Relaxed structures: La4Ti3O12

In La4Ti3O12, one Ti atom in 6 (site 2 of 2) was replaced by Sc, Hf or Ta. All runs used one cell of 38 atoms, in which the atoms and the lattice relaxed.

La4Ti3O12 (R-3), relaxed in r2SCAN+D3(BJ)-ATM:
{"group": "R-3", "cell": {"a": 5.55, "c": 26.13}, "sites": [["La", "6c", 0, 0, 0.134], ["La", "6c", 0, 0, 0.2877], ["O", "18f", 0.0008, 0.4425, 0.708], ["O", "18f", 0.0063, 0.4371, 0.8776], ["Ti", "3a", 0, 0, 0], ["Ti", "6c", 0, 0, 0.4246]]}

Sc substituting for Ti (site 2 of 2) in La4Ti3O12 (R-3), 1 in 6, spin-polarized, relaxed in r2SCAN:
38
Lattice="5.5997 0 0 -2.7999 4.8495 0 -2.7999 -1.6165 17.4625" pbc="T T T"
O -0.34 1.612 1.056
O 1.574 3.75 1.056
O -1.234 4.338 1.056
La 2.8 1.617 1.185
Ti 0 3.233 2.365
O 3.173 0.016 3.178
O 1.227 2.094 3.178
O -1.6 2.74 3.178
La 0 0 3.504
La 2.8 1.617 5.198
O 1.511 -0.327 5.49
O -0.472 1.471 5.49
O 1.762 3.705 5.49
Sc 0 3.233 6.399
La 0 0 7.538
O 3.164 0.039 7.679
O 1.252 2.09 7.679
O -1.615 2.721 7.679
Ti -2.8 1.617 8.751
O 1.579 0.511 9.842
O -1.232 1.112 9.842
O -3.147 3.226 9.842
La 0 3.233 9.966
Ti 0 0 11.133
O -1.612 -0.487 11.947
O 0.384 1.64 11.947
O -1.572 3.697 11.947
La -2.8 1.617 12.249
La 0 3.233 13.964
O 1.612 0.487 14.263
O -1.228 1.152 14.263
O -3.184 3.21 14.263
Ti 0 0 15.07
La -2.8 1.617 16.26
O 1.238 -1.105 16.371
O -1.576 -0.519 16.371
O 0.338 1.624 16.371
Ti 0 3.233 17.452

Sc substituting for Ti (site 2 of 2) in La4Ti3O12 (R-3), 1 in 6, spin-polarized, relaxed in PBEsol:
38
Lattice="5.57 0 0 -2.785 4.8237 0 -2.785 -1.6079 17.2671" pbc="T T T"
O -0.344 1.608 1.048
O 1.565 3.722 1.048
O -1.22 4.318 1.048
La 2.785 1.608 1.18
Ti 0 3.216 2.344
O 3.161 0.026 3.153
O 1.227 2.074 3.153
O -1.602 2.724 3.153
La 0 0 3.473
La 2.785 1.608 5.146
O 1.499 -0.315 5.426
O -0.476 1.455 5.426
O 1.763 3.684 5.426
Sc 0 3.216 6.303
La 0 0 7.435
O 3.152 0.034 7.592
O 1.239 2.077 7.592
O -1.606 2.713 7.592
Ti -2.785 1.608 8.648
O 1.573 0.502 9.742
O -1.221 1.111 9.742
O -3.137 3.211 9.742
La 0 3.216 9.85
Ti 0 0 11.012
O -1.616 -0.485 11.822
O 0.388 1.642 11.822
O -1.557 3.667 11.822
La -2.785 1.608 12.1
La 0 3.216 13.803
O 1.615 0.485 14.095
O -1.227 1.156 14.095
O -3.173 3.183 14.095
Ti 0 0 14.894
La -2.785 1.608 16.072
O 1.225 -1.103 16.184
O -1.567 -0.509 16.184
O 0.343 1.612 16.184
Ti 0 3.216 17.258

Sc substituting for Ti (site 2 of 2) in La4Ti3O12 (R-3), 1 in 6, spin-polarized, relaxed in r2SCAN+D3(BJ)-ATM:
38
Lattice="5.5869 0 0 -2.7934 4.8384 0 -2.7934 -1.6128 17.4093" pbc="T T T"
O -0.335 1.609 1.054
O 1.568 3.744 1.054
O -1.233 4.324 1.054
La 2.793 1.613 1.182
Ti 0 3.226 2.361
O 3.16 0.019 3.173
O 1.23 2.093 3.173
O -1.596 2.727 3.173
La 0 0 3.486
La 2.793 1.613 5.185
O 1.501 -0.329 5.469
O -0.466 1.464 5.469
O 1.758 3.703 5.469
Sc 0 3.226 6.374
La 0 0 7.519
O 3.154 0.037 7.656
O 1.249 2.088 7.656
O -1.609 2.713 7.656
Ti -2.793 1.613 8.724
O 1.574 0.513 9.818
O -1.231 1.107 9.818
O -3.136 3.219 9.818
La 0 3.226 9.934
Ti 0 0 11.104
O -1.609 -0.491 11.916
O 0.379 1.639 11.916
O -1.563 3.691 11.916
La -2.793 1.613 12.206
La 0 3.226 13.919
O 1.608 0.492 14.216
O -1.23 1.147 14.216
O -3.172 3.2 14.216
Ti 0 0 15.02
La -2.793 1.613 16.211
O 1.236 -1.099 16.319
O -1.57 -0.521 16.319
O 0.334 1.62 16.319
Ti 0 3.226 17.397

Hf substituting for Ti (site 2 of 2) in La4Ti3O12 (R-3), 1 in 6, relaxed in r2SCAN:
38
Lattice="5.6075 0 0 -2.8037 4.8562 0 -2.8037 -1.6187 17.5102" pbc="T T T"
O -0.343 1.614 1.044
O 1.577 3.752 1.044
O -1.234 4.346 1.044
La 2.804 1.619 1.175
Ti 0 3.237 2.354
O 3.182 0.014 3.168
O 1.225 2.093 3.168
O -1.603 2.749 3.168
La 0 0 3.528
La 2.804 1.619 5.149
O 1.538 -0.35 5.509
O -0.466 1.507 5.509
O 1.731 3.699 5.509
Hf 0 3.237 6.386
La 0 0 7.557
O 3.17 0.023 7.719
O 1.239 2.099 7.719
O -1.605 2.734 7.719
Ti -2.804 1.619 8.815
O 1.587 0.514 9.875
O -1.238 1.117 9.875
O -3.152 3.225 9.875
La 0 3.237 10.025
Ti 0 0 11.179
O -1.612 -0.485 11.985
O 0.386 1.639 11.985
O -1.578 3.702 11.985
La -2.804 1.619 12.312
La 0 3.237 14.025
O 1.615 0.484 14.303
O -1.227 1.156 14.303
O -3.192 3.215 14.303
Ti 0 0 15.113
La -2.804 1.619 16.307
O 1.24 -1.111 16.406
O -1.582 -0.518 16.406
O 0.342 1.629 16.406
Ti 0 3.237 17.501

Hf substituting for Ti (site 2 of 2) in La4Ti3O12 (R-3), 1 in 6, relaxed in PBEsol:
38
Lattice="5.5761 0 0 -2.7881 4.8291 0 -2.7881 -1.6097 17.3317" pbc="T T T"
O -0.348 1.61 1.037
O 1.568 3.723 1.037
O -1.22 4.326 1.037
La 2.788 1.61 1.168
Ti 0 3.219 2.334
O 3.17 0.023 3.144
O 1.223 2.072 3.144
O -1.605 2.734 3.144
La 0 0 3.485
La 2.788 1.61 5.1
O 1.52 -0.338 5.445
O -0.467 1.485 5.445
O 1.735 3.682 5.445
Hf 0 3.219 6.308
La 0 0 7.477
O 3.159 0.022 7.637
O 1.227 2.083 7.637
O -1.598 2.725 7.637
Ti -2.788 1.61 8.726
O 1.577 0.503 9.779
O -1.224 1.114 9.779
O -3.141 3.212 9.779
La 0 3.219 9.927
Ti 0 0 11.07
O -1.615 -0.481 11.871
O 0.391 1.64 11.871
O -1.563 3.671 11.871
La -2.788 1.61 12.186
La 0 3.219 13.88
O 1.618 0.481 14.15
O -1.226 1.16 14.15
O -3.18 3.187 14.15
Ti 0 0 14.954
La -2.788 1.61 16.136
O 1.226 -1.108 16.236
O -1.572 -0.508 16.236
O 0.346 1.616 16.236
Ti 0 3.219 17.32

Hf substituting for Ti (site 2 of 2) in La4Ti3O12 (R-3), 1 in 6, relaxed in r2SCAN+D3(BJ)-ATM:
38
Lattice="5.5958 0 0 -2.7979 4.8461 0 -2.7979 -1.6154 17.4509" pbc="T T T"
O -0.338 1.612 1.043
O 1.571 3.747 1.043
O -1.233 4.333 1.043
La 2.798 1.615 1.171
Ti 0 3.231 2.349
O 3.171 0.017 3.161
O 1.227 2.091 3.161
O -1.6 2.738 3.161
La 0 0 3.511
La 2.798 1.615 5.135
O 1.53 -0.351 5.487
O -0.461 1.5 5.487
O 1.729 3.697 5.487
Hf 0 3.231 6.358
La 0 0 7.533
O 3.16 0.023 7.691
O 1.238 2.098 7.691
O -1.6 2.725 7.691
Ti -2.798 1.615 8.785
O 1.58 0.515 9.843
O -1.236 1.111 9.843
O -3.142 3.22 9.843
La 0 3.231 9.989
Ti 0 0 11.144
O -1.61 -0.489 11.948
O 0.381 1.639 11.948
O -1.57 3.697 11.948
La -2.798 1.615 12.268
La 0 3.231 13.977
O 1.612 0.489 14.251
O -1.229 1.152 14.251
O -3.181 3.206 14.251
Ti 0 0 15.059
La -2.798 1.615 16.251
O 1.238 -1.104 16.35
O -1.575 -0.52 16.35
O 0.337 1.624 16.35
Ti 0 3.231 17.441

Ta substituting for Ti (site 2 of 2) in La4Ti3O12 (R-3), 1 in 6, spin-polarized, relaxed in r2SCAN:
38
Lattice="5.5884 0 0 -2.7942 4.8397 0 -2.7942 -1.6132 17.5302" pbc="T T T"
O -0.333 1.608 1.095
O 1.568 3.747 1.095
O -1.235 4.324 1.095
La 2.794 1.613 1.17
Ti 0 3.226 2.341
O 3.181 0.029 3.202
O 1.229 2.07 3.202
O -1.616 2.74 3.202
La 0 0 3.416
La 2.794 1.613 5.104
O 1.555 -0.442 5.526
O -0.395 1.568 5.526
O 1.634 3.714 5.526
Ta 0 3.226 6.415
La 0 0 7.642
O 3.133 -0.024 7.677
O 1.207 2.138 7.677
O -1.546 2.725 7.677
Ti -2.794 1.613 8.826
O 1.547 0.514 9.848
O -1.218 1.083 9.848
O -3.123 3.243 9.848
La 0 3.226 10.067
Ti 0 0 11.157
O -1.617 -0.486 11.993
O 0.388 1.643 11.993
O -1.565 3.683 11.993
La -2.794 1.613 12.353
La 0 3.226 14.015
O 1.615 0.488 14.329
O -1.23 1.154 14.329
O -3.179 3.198 14.329
Ti 0 0 15.153
La -2.794 1.613 16.314
O 1.228 -1.094 16.448
O -1.561 -0.517 16.448
O 0.333 1.61 16.448
Ti 0 3.226 17.51

Ta substituting for Ti (site 2 of 2) in La4Ti3O12 (R-3), 1 in 6, spin-polarized, relaxed in PBEsol:
38
Lattice="5.5585 0 0 -2.7792 4.8138 0 -2.7792 -1.6046 17.3481" pbc="T T T"
O -0.336 1.602 1.086
O 1.559 3.722 1.086
O -1.224 4.304 1.086
La 2.779 1.605 1.164
Ti 0 3.209 2.316
O 3.169 0.04 3.176
O 1.229 2.049 3.176
O -1.619 2.725 3.176
La 0 0 3.372
La 2.779 1.605 5.05
O 1.536 -0.43 5.462
O -0.395 1.546 5.462
O 1.638 3.698 5.462
Ta 0 3.209 6.341
La 0 0 7.552
O 3.121 -0.02 7.601
O 1.202 2.121 7.601
O -1.544 2.713 7.601
Ti -2.779 1.605 8.739
O 1.54 0.507 9.747
O -1.209 1.08 9.747
O -3.11 3.227 9.747
La 0 3.209 9.967
Ti 0 0 11.051
O -1.616 -0.486 11.874
O 0.388 1.643 11.874
O -1.55 3.657 11.874
La -2.779 1.605 12.231
La 0 3.209 13.882
O 1.619 0.485 14.17
O -1.229 1.159 14.17
O -3.168 3.169 14.17
Ti 0 0 14.995
La -2.779 1.605 16.138
O 1.216 -1.091 16.27
O -1.552 -0.507 16.27
O 0.337 1.598 16.27
Ti 0 3.209 17.327

Ta substituting for Ti (site 2 of 2) in La4Ti3O12 (R-3), 1 in 6, spin-polarized, relaxed in r2SCAN+D3(BJ)-ATM:
38
Lattice="5.5773 0 0 -2.7887 4.8301 0 -2.7887 -1.61 17.4729" pbc="T T T"
O -0.328 1.606 1.092
O 1.562 3.743 1.092
O -1.234 4.311 1.092
La 2.789 1.61 1.167
Ti 0 3.22 2.339
O 3.169 0.031 3.196
O 1.231 2.07 3.196
O -1.612 2.729 3.196
La 0 0 3.408
La 2.789 1.61 5.098
O 1.546 -0.443 5.503
O -0.389 1.56 5.503
O 1.632 3.713 5.503
Ta 0 3.22 6.389
La 0 0 7.619
O 3.123 -0.022 7.648
O 1.208 2.137 7.648
O -1.542 2.716 7.648
Ti -2.789 1.61 8.795
O 1.541 0.515 9.818
O -1.216 1.077 9.818
O -3.113 3.238 9.818
La 0 3.22 10.034
Ti 0 0 11.121
O -1.615 -0.489 11.959
O 0.383 1.643 11.959
O -1.557 3.677 11.959
La -2.789 1.61 12.304
La 0 3.22 13.966
O 1.611 0.493 14.28
O -1.232 1.149 14.28
O -3.167 3.189 14.28
Ti 0 0 15.098
La -2.789 1.61 16.261
O 1.227 -1.087 16.395
O -1.555 -0.519 16.395
O 0.328 1.606 16.395
Ti 0 3.22 17.452
